Relaxed structures: WMoTe4

In WMoTe4, one Te atom in 16 (next to 3 W) was replaced by P, Sb or Bi. All runs used one cell of 24 atoms, in which the atoms and the lattice relaxed.

P substituting for Te (next to 3 W) in WMoTe4 (P-6m2), 1 in 16, spin-polarized, relaxed in rev-vdW-DF2 (VASP):
{"group": "P3m1", "cell": {"a": 7.048, "c": 13.898}, "sites": [["Mo", "1a", 0, 0, 0.9988], ["Mo", "3d", 0.0005, 0.5003, 0.9972], ["P", "1a", 0, 0, 0.6099], ["Te", "1a", 0, 0, 0.3654], ["Te", "1c", "2/3", "1/3", 0.1284], ["Te", "1c", "2/3", "1/3", 0.8672], ["Te", "3d", 0.0004, 0.5002, 0.3752], ["Te", "3d", 0.0022, 0.5011, 0.6347], ["Te", "3d", 0.1654, 0.3308, 0.8667], ["Te", "3d", 0.1673, 0.3346, 0.1288], ["W", "1c", "2/3", "1/3", 0.5054], ["W", "3d", 0.1585, 0.3171, 0.5057]]}

Sb substituting for Te (next to 3 W) in WMoTe4 (P-6m2), 1 in 16, relaxed in rev-vdW-DF2 (VASP):
{"group": "P3m1", "cell": {"a": 7.06, "c": 13.99}, "sites": [["Mo", "1a", 0, 0, 0.9979], ["Mo", "3d", 0.5002, 0.0003, 0.998], ["Sb", "1a", 0, 0, 0.64], ["Te", "1a", 0, 0, 0.3684], ["Te", "1c", "2/3", "1/3", 0.1283], ["Te", "1c", "2/3", "1/3", 0.8681], ["Te", "3d", 0.0009, 0.5004, 0.6312], ["Te", "3d", 0.001, 0.5005, 0.3718], ["Te", "3d", 0.1666, 0.3332, 0.8681], ["Te", "3d", 0.1667, 0.3333, 0.1279], ["W", "1c", "2/3", "1/3", 0.5018], ["W", "3d", 0.1627, 0.3255, 0.5015]]}

Bi substituting for Te (next to 3 W) in WMoTe4 (P-6m2), 1 in 16, relaxed in rev-vdW-DF2 (VASP):
{"group": "P3m1", "cell": {"a": 7.053, "c": 14.167}, "sites": [["Bi", "1a", 0, 0, 0.6456], ["Mo", "1a", 0, 0, 0.0002], ["Mo", "3d", 0.5004, 0.0008, 0.0006], ["Te", "1a", 0, 0, 0.3663], ["Te", "1c", "2/3", "1/3", 0.1293], ["Te", "1c", "2/3", "1/3", 0.8716], ["Te", "3d", 0.0001, 0.5001, 0.6266], ["Te", "3d", 0.0019, 0.501, 0.3702], ["Te", "3d", 0.1666, 0.3332, 0.1288], ["Te", "3d", 0.1671, 0.3342, 0.8722], ["W", "1c", "2/3", "1/3", 0.4983], ["W", "3d", 0.1623, 0.3246, 0.4978]]}
